Mn6AlSi (Pm-3)

This crystal was modelled from Mo6AlSi (Pm-3) by replacing Mo by Mn.

Method
Structure relaxed by PBE in the program VASP. Also run on that structure: r2SCAN (VASP) and LDA (Quantum ESPRESSO). Relaxed separately: the machine-learned potential SevenNet-l3i5.

Computing times, on virtual CPUs of a shared server
Method | k-points | One run
PBE (VASP) | 8×8×8 | not given
LDA (Quantum ESPRESSO) | 8×8×8 | 2.6 min on 6 CPUs
r2SCAN (VASP) | 8×8×8 | not given
SevenNet-l3i5 | n/a | under 1 s on 1 CPU
One run is the wall time to compute the 8-atom cell from scratch, at fixed geometry with those k-points, plus any analysis of its bands, orbitals and charges, which differs between methods.

The density of states is a broadened average over interpolated bands, and can be 20% or more from the value at the Fermi level itself. The formation energy's elemental references include antiferromagnetic fcc Mn. Bulk Mn6AlSi was computed with parallel spins. At its relaxed geometry under PBE, the lower of two antiparallel starts ends within 15 meV per magnetic atom, so the true order is left open.

Structure
data_Mn6AlSi
_symmetry_space_group_name_H-M 'Pm-3'
_symmetry_Int_Tables_number 200
_cell_length_a 4.477
_cell_length_b 4.477
_cell_length_c 4.477
_cell_angle_alpha 90
_cell_angle_beta 90
_cell_angle_gamma 90
loop_
_atom_site_label
_atom_site_fract_x
_atom_site_fract_y
_atom_site_fract_z
Al1 0.5 0.5 0.5
Si1 0 0 0
Mn1 0 0.2449 0.5

Properties
Formation energy (eV/atom): PBE gives −0.182, SevenNet-l3i5 gives −0.311
Spin moment per atom (μB): PBE gives 0.36, r2SCAN gives 1.10, LDA gives 0.26
Volume per atom (Å³): PBE gives 11.22, SevenNet-l3i5 gives 11.35
Bulk modulus (GPa): SevenNet-l3i5 gives 192
Density of states at E_F (states/eV per atom): PBE gives 1.40, r2SCAN gives 1.06, LDA gives 1.50

It has no band gap in PBE, and the states at the Fermi level are mainly Mn d. With 10×10×10 k-points in place of 8×8×8, PBE gives a spin moment per atom of 0.33 μB.

Stability
At 0 K, SevenNet-l3i5 finds no imaginary vibration in a supercell of 64 atoms.